Relaxed structures: GdSF

One point defect at a time was put into GdSF: F vacancy; Li interstitial. The perfect cell has 24 atoms. Its lattice was held, and the atoms relaxed.

A neutral F vacancy in GdSF (P4/nmm), 24-atom cell, spin-polarized, relaxed in PBEsol:
{"group": "I-4m2", "cell": {"a": 7.581, "c": 13.619}, "sites": [["F", "2b", 0, 0, 0.5], ["F", "4f", 0, 0.5, 0.5014], ["F", "8g", 0.2423, 0.2423, 0], ["Gd", "8i", 0, 0.2522, 0.3855], ["Gd", "8i", 0, 0.2578, 0.8809], ["S", "8i", 0, 0.2461, 0.1743], ["S", "8i", 0, 0.2472, 0.6769]]}

A neutral F vacancy in GdSF (P4/nmm), 24-atom cell, spin-polarized, relaxed in r2SCAN:
{"group": "I-4m2", "cell": {"a": 7.671, "c": 13.72}, "sites": [["F", "2b", 0, 0, 0.5], ["F", "4f", 0, 0.5, 0.5007], ["F", "8g", 0.2492, 0.2492, 0], ["Gd", "8i", 0, 0.2498, 0.3853], ["Gd", "8i", 0, 0.2532, 0.8851], ["S", "8i", 0, 0.2482, 0.1738], ["S", "8i", 0, 0.2484, 0.677]]}

A neutral Li interstitial in GdSF (P4/nmm), 24-atom cell, spin-polarized, relaxed in PBEsol:
{"group": "I-4m2", "cell": {"a": 7.581, "c": 13.619}, "sites": [["F", "2a", 0, 0, 0], ["F", "2b", 0, 0, 0.5], ["F", "4f", 0, 0.5, 0.5008], ["F", "8g", 0.2489, 0.2489, 0], ["Gd", "8i", 0, 0.2429, 0.1096], ["Gd", "8i", 0, 0.2527, 0.6152], ["Li", "2c", 0, 0.5, 0.25], ["S", "8i", 0, 0.2474, 0.3242], ["S", "8i", 0, 0.249, 0.8224]]}

A neutral Li interstitial in GdSF (P4/nmm), 24-atom cell, spin-polarized, relaxed in r2SCAN:
{"group": "I-4m2", "cell": {"a": 7.671, "c": 13.72}, "sites": [["F", "2a", 0, 0, 0], ["F", "2b", 0, 0, 0.5], ["F", "4f", 0, 0.5, 0.5013], ["F", "8g", 0.2485, 0.2485, 0], ["Gd", "8i", 0, 0.2425, 0.1098], ["Gd", "8i", 0, 0.2526, 0.6157], ["Li", "2c", 0, 0.5, 0.25], ["S", "8i", 0, 0.2488, 0.8236], ["S", "8i", 0, 0.2492, 0.3252]]}
